Relaxed structures: TiSeTe

In a sheet of TiSeTe, every Ti atom was replaced by V, Zr or W. Each began in the structure of TiSeTe, and the atoms and the in-plane lattice relaxed within its symmetry.

A sheet of ZrSeTe, relaxed in PBE (VASP):
6
Lattice="3.8188 0 0 0 6.5964 0 0 0 16.762" pbc="T T F"
Te 0 4.494 6.501
Se 1.909 1.213 6.701
Zr 0 2.242 8.381
Zr 1.909 5.659 8.381
Se 1.909 1.213 10.061
Te 0 4.494 10.261

A sheet of WSeTe, held on the lattice of TiSeTe, relaxed in PBE (VASP):
6
Lattice="3.6206 0 0 0 6.2578 0 0 0 16.6196" pbc="T T F"
Te 0 4.259 6.555
Se 1.81 1.154 6.694
W 0 2.091 8.31
W 1.81 5.407 8.31
Se 1.81 1.154 9.926
Te 0 4.259 10.065
